Relaxed structures: Hf3NbFe8

A uniaxial stress strained Hf3NbFe8 along [0001]. Positive strain is tensile. The atoms and the rest of the lattice relaxed, so that the only stress is the imposed one.

Hf3NbFe8 (P3m1), -1.6% uniaxial strain along [0001], spin-polarized, relaxed in PBE (VASP):
{"group": "P3m1", "cell": {"a": 4.927, "c": 7.855}, "sites": [["Fe", "1c", "2/3", "1/3", 0.501], ["Fe", "1c", "2/3", "1/3", 0.9988], ["Fe", "3d", 0.0038, 0.5019, 0.2519], ["Fe", "3d", 0.3301, 0.1651, 0.748], ["Hf", "1a", 0, 0, 0.062], ["Hf", "1a", 0, 0, 0.4416], ["Hf", "1b", "1/3", "2/3", 0.9356], ["Nb", "1b", "1/3", "2/3", 0.5613]]}

Hf3NbFe8 (P3m1), -0.8% uniaxial strain along [0001], spin-polarized, relaxed in PBE (VASP):
{"group": "P3m1", "cell": {"a": 4.916, "c": 7.919}, "sites": [["Fe", "1c", "2/3", "1/3", 0.5009], ["Fe", "1c", "2/3", "1/3", 0.9988], ["Fe", "3d", 0.0036, 0.5018, 0.2519], ["Fe", "3d", 0.3303, 0.1651, 0.748], ["Hf", "1a", 0, 0, 0.0625], ["Hf", "1a", 0, 0, 0.4414], ["Hf", "1b", "1/3", "2/3", 0.9351], ["Nb", "1b", "1/3", "2/3", 0.5615]]}

Hf3NbFe8 (P3m1), +0.8% uniaxial strain along [0001], spin-polarized, relaxed in PBE (VASP):
{"group": "P3m1", "cell": {"a": 4.895, "c": 8.046}, "sites": [["Fe", "1c", "2/3", "1/3", 0.5008], ["Fe", "1c", "2/3", "1/3", 0.9988], ["Fe", "3d", 0.0032, 0.5016, 0.2519], ["Fe", "3d", 0.3306, 0.1653, 0.748], ["Hf", "1a", 0, 0, 0.0636], ["Hf", "1a", 0, 0, 0.441], ["Hf", "1b", "1/3", "2/3", 0.9342], ["Nb", "1b", "1/3", "2/3", 0.5621]]}

Hf3NbFe8 (P3m1), +1.6% uniaxial strain along [0001], spin-polarized, relaxed in PBE (VASP):
{"group": "P3m1", "cell": {"a": 4.885, "c": 8.11}, "sites": [["Fe", "1c", "2/3", "1/3", 0.5007], ["Fe", "1c", "2/3", "1/3", 0.9988], ["Fe", "3d", 0.0029, 0.5015, 0.2519], ["Fe", "3d", 0.3308, 0.1654, 0.7479], ["Hf", "1a", 0, 0, 0.0641], ["Hf", "1a", 0, 0, 0.4407], ["Hf", "1b", "1/3", "2/3", 0.9338], ["Nb", "1b", "1/3", "2/3", 0.5624]]}

Hf3NbFe8 (P3m1), +1.6% uniaxial strain along [0001], other dimensions held, spin-polarized, relaxed in PBE (VASP):
{"group": "P3m1", "cell": {"a": 4.905, "c": 8.11}, "sites": [["Fe", "1c", "2/3", "1/3", 0.5009], ["Fe", "1c", "2/3", "1/3", 0.9989], ["Fe", "3d", 0.0029, 0.5015, 0.2519], ["Fe", "3d", 0.3306, 0.1653, 0.748], ["Hf", "1a", 0, 0, 0.0638], ["Hf", "1a", 0, 0, 0.441], ["Hf", "1b", "1/3", "2/3", 0.9339], ["Nb", "1b", "1/3", "2/3", 0.5618]]}
